Relaxed structures: Ga6SbBi5

One point defect at a time was put into Ga6SbBi5: Ga vacancy (site 2 of 4); Ga vacancy (site 4 of 4). The perfect cell has 24 atoms. Its lattice was held, and the atoms relaxed.

Ga6SbBi5 (Pmm2), relaxed in PBEsol (GPAW):
{"group": "Pmm2", "cell": {"a": 4.442, "b": 13.433, "c": 6.262}, "sites": [["Bi", "1d", 0.5, 0.5, 0.5009], ["Bi", "2g", 0, 0.3311, 0.0015], ["Bi", "2h", 0.5, 0.1641, 0.5011], ["Ga", "1b", 0, 0.5, 0.2468], ["Ga", "1c", 0.5, 0, 0.7602], ["Ga", "2g", 0, 0.1617, 0.2465], ["Ga", "2h", 0.5, 0.3321, 0.747], ["Sb", "1a", 0, 0, 0]]}

A neutral Ga vacancy (site 2 of 4) in Ga6SbBi5 (Pmm2), 24-atom cell, relaxed in r2SCAN (VASP):
23
Lattice="-4.4672 0 -6.2885 4.4672 0 -6.2885 0 -13.4542 0" pbc="T T T"
Bi 0 -8.986 -12.547
Sb 0 -0.243 -12.511
Bi 0 -4.109 -12.402
Ga 0 -11.399 -11.073
Ga 0 -6.582 -11.062
Bi -1.982 -2.227 -9.626
Bi 1.982 -2.227 -9.626
Bi -2.23 -11.303 -9.414
Bi 2.23 -11.303 -9.414
Bi -2.231 -6.675 -9.401
Bi 2.231 -6.675 -9.401
Ga -2.228 -8.993 -7.883
Ga 2.228 -8.993 -7.883
Ga -2.302 -4.34 -7.861
Ga 2.302 -4.34 -7.861
Ga -2.262 -0.136 -7.796
Ga 2.262 -0.136 -7.796
Bi 0 -9.003 -6.257
Bi 0 -4.415 -6.305
Sb 0 -0.074 -6.299
Ga 0 -11.333 -4.745
Ga 0 -6.684 -4.726
Ga 0 -2.196 -4.601

A neutral Ga vacancy (site 2 of 4) in Ga6SbBi5 (Pmm2), 24-atom cell, relaxed in PBEsol (GPAW):
23
Lattice="-4.4422 0 -6.2622 4.4422 0 -6.2622 0 -13.4329 0" pbc="T T T"
Bi 0 -8.975 -12.472
Sb 0 -0.332 -12.416
Bi 0 -4.029 -12.316
Ga 0 -11.414 -11.029
Ga 0 -6.544 -11.019
Bi -1.92 -2.219 -9.63
Bi 1.92 -2.219 -9.63
Bi -2.22 -11.301 -9.365
Bi 2.22 -11.301 -9.365
Bi -2.22 -6.649 -9.351
Bi 2.22 -6.649 -9.351
Ga -2.222 -8.98 -7.853
Ga 2.222 -8.98 -7.853
Ga -2.301 -4.305 -7.837
Ga 2.301 -4.305 -7.837
Ga -2.26 -0.159 -7.766
Ga 2.26 -0.159 -7.766
Bi 0 -4.393 -6.285
Sb 0 -0.086 -6.281
Bi 0 -8.989 -6.229
Ga 0 -11.322 -4.734
Ga 0 -6.664 -4.717
Ga 0 -2.191 -4.569

A neutral Ga vacancy (site 4 of 4) in Ga6SbBi5 (Pmm2), 24-atom cell, relaxed in r2SCAN (VASP):
23
Lattice="-4.4672 0 -6.2885 4.4672 0 -6.2885 0 -13.4542 0" pbc="T T T"
Sb 0.004 -13.404 -12.563
Bi 0.003 -4.508 -12.543
Ga 0.057 -11.163 -11.034
Ga 0.063 -6.853 -11.015
Ga -0.001 -2.168 -11.029
Bi -2.234 -2.208 -9.409
Bi 2.234 -2.207 -9.396
Bi 2.234 -10.89 -9.301
Bi 2.234 -7.084 -9.278
Ga 2.234 -4.61 -7.911
Ga -2.234 -4.522 -7.888
Ga -2.234 -13.4 -7.805
Ga 2.234 -13.305 -7.831
Ga -2.234 -8.991 -7.735
Bi 0.244 -8.995 -6.477
Bi 4.224 -8.995 -6.477
Sb -0.004 -13.404 -6.275
Bi -0.003 -4.508 -6.254
Ga -0.057 -11.163 -4.746
Ga -0.063 -6.853 -4.727
Ga 0.001 -2.168 -4.74
Bi 2.234 -11.182 -3.17
Bi 2.234 -6.793 -3.169

A neutral Ga vacancy (site 4 of 4) in Ga6SbBi5 (Pmm2), 24-atom cell, relaxed in PBEsol (GPAW):
23
Lattice="-4.4422 0 -6.2622 4.4422 0 -6.2622 0 -13.4329 0" pbc="T T T"
Sb 0.005 -13.369 -12.502
Bi 0.004 -4.514 -12.483
Ga 0.07 -11.12 -10.991
Ga 0.077 -6.864 -10.976
Ga 0.003 -2.167 -10.986
Bi -2.221 -2.203 -9.366
Bi 2.221 -2.206 -9.341
Bi 2.221 -10.819 -9.226
Bi 2.221 -7.134 -9.204
Ga 2.221 -4.625 -7.884
Ga -2.221 -4.522 -7.864
Ga -2.221 -13.368 -7.778
Ga 2.221 -13.268 -7.8
Ga -2.221 -8.972 -7.692
Bi 0.291 -8.981 -6.488
Bi 4.151 -8.981 -6.488
Sb -0.005 -13.369 -6.239
Bi -0.004 -4.514 -6.221
Ga -0.07 -11.12 -4.728
Ga -0.077 -6.864 -4.714
Ga -0.003 -2.167 -4.724
Bi 2.221 -11.149 -3.161
Bi 2.221 -6.792 -3.164
